Relaxed structures from a DFT study of Sb on In's site in InP (F-43m); neutral

They can include metastable forms, forms that only their symmetry keeps from distorting, and reference structures, such as a clean host or a free molecule. Many lattices were held, and may come from another functional.

A supercell with the defect (31 In, 32 P and 1 Sb atoms), relaxed in r2SCAN:
64
Lattice="0 11.8937 0 -11.8937 0 0 0 0 11.8937" pbc="T T T"
In -2.996 2.991 0.005
In -11.892 5.941 0.001
In -5.945 5.939 0.002
In -8.894 8.89 0.004
Sb -11.891 11.887 0.003
In -5.946 11.888 0.002
P -4.46 1.481 1.489
P -7.421 4.465 1.494
P -1.486 4.456 1.489
P -10.405 7.426 1.489
P -4.47 7.416 1.494
P -7.431 10.401 1.489
P -10.336 1.551 1.558
P -1.555 10.332 1.557
In -5.946 2.969 2.978
In -0.002 2.992 3
In -8.917 5.94 2.977
In -2.974 5.941 2.978
In -11.889 8.89 2.999
In -5.945 8.912 2.976
In -8.894 11.886 3
In -2.996 11.891 3
P -7.42 1.485 4.474
P -1.486 1.481 4.463
P -10.4 4.465 4.473
P -4.458 4.454 4.462
P -7.432 7.428 4.462
P -1.49 7.416 4.474
P -10.405 10.401 4.463
P -4.47 10.395 4.473
In -8.916 2.969 5.948
In -11.892 5.939 5.949
In -5.945 5.941 5.948
In -8.917 8.912 5.949
In -2.974 8.912 5.947
In -11.892 11.888 5.948
In -5.944 11.886 5.95
In -2.974 2.968 5.95
P -10.405 1.481 7.433
P -4.469 1.484 7.425
P -7.431 4.454 7.435
P -1.491 4.465 7.425
P -10.4 7.416 7.424
P -4.459 7.428 7.435
P -7.421 10.395 7.424
P -1.485 10.4 7.433
In -11.889 2.991 8.898
In -5.944 2.968 8.92
In -8.916 5.941 8.92
In -2.974 5.94 8.92
In -5.946 8.912 8.92
In -0.002 8.889 8.897
In -8.894 11.89 8.898
In -2.995 11.883 8.899
P -1.552 1.548 10.341
P -10.336 10.331 10.339
P -7.43 1.481 10.408
P -10.405 4.456 10.408
P -4.469 4.464 10.403
P -7.42 7.416 10.404
P -1.486 7.426 10.408
P -4.461 10.4 10.408
In -8.894 2.992 11.892
In -2.997 8.889 11.892

A supercell with the defect (107 In, 108 P and 1 Sb atoms), relaxed in r2SCAN:
216
Lattice="0 17.8406 0 -17.8406 0 0 0 0 17.8406" pbc="T T T"
In -5.954 0.002 -0.002
In -14.849 2.992 0.016
In -8.923 2.975 0.002
In -3.018 3.014 0.003
In -0.003 5.948 0.003
In -11.882 5.959 0.001
In -5.965 5.965 0.001
In -14.866 8.918 0.002
In -8.916 8.924 0.001
In -2.976 8.918 0
In -11.875 11.875 0.001
In -5.95 11.89 -0.001
In 0.002 11.886 -0.002
In -14.827 14.822 0.002
In -8.923 14.864 0
In -11.893 17.838 0.003
P -10.409 1.487 1.489
P -4.469 1.492 1.486
P -13.362 4.479 1.493
P -7.437 4.463 1.488
P -1.49 4.461 1.49
P -16.354 7.432 1.489
P -10.399 7.441 1.49
P -4.463 7.436 1.489
P -13.378 10.403 1.488
P -7.432 10.408 1.489
P -1.487 10.404 1.486
P -16.349 13.372 1.486
P -10.405 13.377 1.489
P -4.462 13.379 1.483
P -1.513 16.328 1.512
P -13.38 16.35 1.49
P -7.436 16.354 1.486
P -16.281 1.56 1.602
In -8.923 0 2.976
In -2.985 0.019 2.984
In -11.889 2.977 2.979
In -5.955 2.977 2.978
In -0.003 3.014 3.018
In -14.863 5.952 2.979
In -8.919 5.951 2.977
In -2.977 5.95 2.977
In -11.89 8.921 2.977
In -5.945 8.925 2.976
In -0.001 8.918 2.976
In -14.864 11.886 2.978
In -8.916 11.896 2.976
In -2.97 11.897 2.97
In -17.822 14.856 2.984
In -11.891 14.864 2.977
In -5.944 14.871 2.97
In -14.827 17.838 3.018
P -13.352 1.494 4.49
P -7.437 1.487 4.463
P -1.486 1.492 4.469
P -16.346 4.489 4.49
P -10.404 4.465 4.464
P -4.463 4.461 4.462
P -13.376 7.437 4.464
P -7.432 7.438 4.461
P -1.489 7.435 4.463
P -16.353 10.403 4.463
P -10.403 10.409 4.461
P -4.458 10.412 4.458
P -13.38 13.378 4.462
P -7.428 13.383 4.458
P -1.483 13.379 4.462
P -16.349 16.355 4.469
P -10.405 16.352 4.463
P -4.462 16.358 4.462
In -5.948 5.951 5.948
In -8.919 8.922 5.948
In -2.976 8.925 5.945
In -11.89 11.893 5.948
In -5.944 11.896 5.944
In -8.916 14.865 5.945
In -2.97 14.871 5.944
In -11.875 -0.001 5.965
In -5.95 0.001 5.95
In 0.002 0.002 5.954
In -14.864 2.977 5.955
In -8.921 2.977 5.951
In -2.978 2.977 5.954
In -11.892 5.948 5.951
In -0.001 5.965 5.965
In -14.864 8.92 5.951
In 0.001 11.891 5.95
In -14.864 14.863 5.954
P -16.353 1.488 7.438
P -10.4 1.492 7.444
P -4.463 1.487 7.437
P -13.378 4.463 7.439
P -7.434 4.464 7.434
P -1.488 4.463 7.437
P -16.348 7.44 7.444
P -10.405 7.435 7.435
P -4.461 7.438 7.432
P -13.376 10.407 7.434
P -7.431 10.409 7.431
P -1.489 10.408 7.432
P -16.353 13.377 7.437
P -10.403 13.38 7.432
P -4.458 13.383 7.428
P -13.378 16.352 7.437
P -7.432 16.352 7.432
P -1.487 16.354 7.436
In -8.916 -0.001 8.916
In -2.976 0 8.922
In -11.896 2.975 8.925
In -5.951 2.977 8.921
In -0.002 2.975 8.923
In -14.866 5.945 8.925
In -8.923 5.947 8.923
In -2.977 5.951 8.919
In -11.893 8.918 8.923
In -5.948 8.922 8.919
In -0.001 8.925 8.916
In -14.864 11.89 8.921
In -8.919 11.892 8.919
In -2.976 11.896 8.916
In -11.89 14.863 8.919
In -5.945 14.865 8.916
In -0.001 14.865 8.922
In -14.866 17.839 8.923
P -13.383 1.487 10.41
P -7.444 1.492 10.4
P -1.489 1.487 10.408
P -16.354 4.458 10.41
P -10.409 4.461 10.409
P -4.464 4.465 10.404
P -13.379 7.431 10.409
P -7.435 7.435 10.405
P -1.49 7.442 10.399
P -16.348 10.396 10.4
P -10.405 10.406 10.405
P -4.461 10.409 10.403
P -13.376 13.377 10.404
P -7.432 13.38 10.403
P -1.489 13.377 10.405
P -16.354 16.352 10.408
P -10.399 16.35 10.399
P -4.463 16.351 10.405
In -11.882 -0.001 11.882
In -5.965 -0.001 11.876
In -14.873 2.968 11.901
In -8.925 2.975 11.896
In -2.979 2.977 11.889
In -11.897 5.944 11.897
In -5.951 5.948 11.892
In -0.001 5.959 11.882
In -14.866 8.915 11.896
In -8.923 8.918 11.893
In -2.977 8.921 11.89
In -11.892 11.89 11.892
In -5.948 11.892 11.89
In -0.001 11.875 11.875
In -14.863 14.862 11.889
In -8.919 14.863 11.89
In -2.977 14.864 11.891
In -0.003 17.838 11.893
P -16.361 1.48 13.39
P -10.41 1.487 13.382
P -4.49 1.494 13.352
P -13.385 4.456 13.384
P -7.439 4.463 13.378
P -1.493 4.479 13.362
P -16.354 7.431 13.382
P -10.409 7.431 13.379
P -4.464 7.437 13.376
P -13.378 10.402 13.378
P -7.434 10.407 13.376
P -1.488 10.403 13.377
P -16.346 13.35 13.352
P -10.404 13.377 13.376
P -4.463 13.378 13.38
P -13.362 16.347 13.362
P -7.437 16.352 13.377
P -1.49 16.35 13.379
In -0.016 2.992 14.849
In -0.003 14.822 14.826
In -14.849 17.825 14.849
In -3.018 17.838 14.827
In -11.901 2.968 14.873
In -5.955 2.977 14.864
In -14.873 5.94 14.873
In -8.925 5.945 14.866
In -2.979 5.952 14.863
In -11.896 8.915 14.866
In -5.951 8.92 14.864
In -0.002 8.918 14.865
In -14.864 11.886 14.864
In -8.921 11.89 14.864
In -2.978 11.886 14.864
In -11.889 14.862 14.863
In -5.954 14.862 14.864
In -8.923 17.839 14.866
P -1.602 1.56 16.281
P -4.49 4.488 16.346
P -7.444 7.44 16.348
P -10.4 10.396 16.348
P -13.352 13.35 16.346
P -1.486 13.371 16.349
P -16.281 16.238 16.28
P -4.469 16.355 16.349
P -13.391 1.48 16.361
P -7.438 1.488 16.352
P -16.361 4.45 16.361
P -10.41 4.458 16.354
P -13.383 7.431 16.354
P -1.489 7.432 16.354
P -16.352 10.403 16.352
P -4.463 10.403 16.353
P -7.437 13.377 16.353
P -10.409 16.352 16.354
Sb -17.809 0.031 17.809
In -2.985 14.856 17.822

A supercell with the defect (31 In, 32 P and 1 Sb atoms), relaxed in HSE06 with r2SCAN's correction to the forces for the k-mesh:
64
Lattice="0 11.8446 0 -11.8446 0 0 0 0 11.8446" pbc="T T T"
In -5.923 -0.001 0.001
Sb -0.001 -0.001 0.001
In -2.986 2.984 0.003
In -5.923 5.921 0.001
In -0.001 5.921 0.001
In -8.861 8.859 0.003
P -10.297 1.548 1.546
P -4.442 1.482 1.48
P -1.48 4.444 1.48
P -7.391 4.453 1.485
P -10.363 7.402 1.48
P -4.452 7.393 1.485
P -1.546 10.299 1.546
P -7.4 10.364 1.48
In -2.986 0.002 2.986
In -5.924 2.962 2.964
In -0.003 2.984 2.986
In -8.883 5.921 2.964
In -2.964 5.922 2.964
In -11.843 8.859 2.986
In -5.923 8.881 2.964
In -8.861 11.841 2.986
P -1.48 1.482 4.442
P -4.441 4.443 4.441
P -7.402 7.404 4.441
P -10.363 10.364 4.442
P -7.391 1.486 4.452
P -10.358 4.453 4.452
P -1.485 7.393 4.452
P -4.452 10.36 4.452
In -5.923 -0.001 5.923
In -0.001 -0.001 5.923
In -8.883 2.962 5.923
In -2.964 2.962 5.924
In -5.923 5.921 5.923
In -0.001 5.921 5.923
In -8.883 8.881 5.924
In -2.964 8.881 5.923
P -10.363 1.482 7.4
P -4.452 1.486 7.391
P -7.402 4.443 7.402
P -1.485 4.453 7.391
P -10.358 7.393 7.391
P -4.441 7.404 7.402
P -7.391 10.36 7.391
P -1.48 10.364 7.4
In -8.861 0.002 8.861
In -11.843 2.984 8.861
In -5.923 2.962 8.883
In -8.883 5.922 8.883
In -2.964 5.921 8.883
In -5.924 8.881 8.883
In -0.003 8.859 8.861
In -2.986 11.841 8.861
P -1.546 1.548 10.297
P -10.297 10.299 10.297
P -7.4 1.482 10.363
P -10.363 4.444 10.363
P -4.452 4.453 10.358
P -7.391 7.393 10.358
P -1.48 7.402 10.363
P -4.442 10.364 10.363
In -8.861 2.984 11.843
In -2.986 8.859 11.843

A supercell with the defect (31 In, 32 P and 1 Sb atoms), relaxed in PBEsol with r2SCAN's correction to the forces for the k-mesh:
64
Lattice="0 11.8636 0 -11.8636 0 0 0 0 11.8636" pbc="T T T"
In -5.933 -0.001 0.001
Sb -0.001 -0.001 0.001
In -2.99 2.988 0.005
In -5.933 5.931 0.001
In -0.001 5.931 0.001
In -8.876 8.874 0.005
P -10.319 1.544 1.542
P -4.45 1.484 1.482
P -7.404 4.46 1.487
P -1.482 4.452 1.482
P -10.379 7.414 1.482
P -4.458 7.406 1.487
P -1.542 10.321 1.542
P -7.412 10.381 1.482
In -2.99 0.003 2.99
In -5.934 2.966 2.968
In -0.005 2.988 2.99
In -8.897 5.93 2.968
In -2.968 5.932 2.968
In -11.861 8.874 2.99
In -5.932 8.895 2.968
In -8.876 11.859 2.99
P -1.482 1.484 4.45
P -4.447 4.449 4.447
P -7.414 7.416 4.447
P -10.379 10.381 4.45
P -7.404 1.489 4.458
P -10.374 4.46 4.458
P -1.487 7.406 4.458
P -4.458 10.376 4.458
In -5.933 -0.001 5.933
In -0.001 -0.001 5.933
In -8.897 2.966 5.932
In -2.968 2.966 5.933
In -5.933 5.931 5.933
In -0.001 5.931 5.933
In -8.897 8.895 5.933
In -2.968 8.895 5.932
P -10.379 1.484 7.412
P -4.458 1.489 7.404
P -7.414 4.449 7.414
P -1.487 4.46 7.404
P -10.374 7.406 7.404
P -4.447 7.416 7.414
P -7.404 10.376 7.404
P -1.482 10.381 7.412
In -8.876 0.003 8.876
In -11.861 2.988 8.876
In -5.932 2.966 8.897
In -8.897 5.932 8.897
In -2.968 5.93 8.897
In -5.934 8.895 8.897
In -0.005 8.874 8.876
In -2.99 11.859 8.876
P -1.542 1.544 10.319
P -10.319 10.321 10.319
P -7.412 1.484 10.38
P -10.379 4.452 10.38
P -4.458 4.46 10.374
P -7.404 7.406 10.374
P -1.482 7.414 10.38
P -4.45 10.381 10.38
In -8.876 2.988 11.861
In -2.99 8.874 11.861
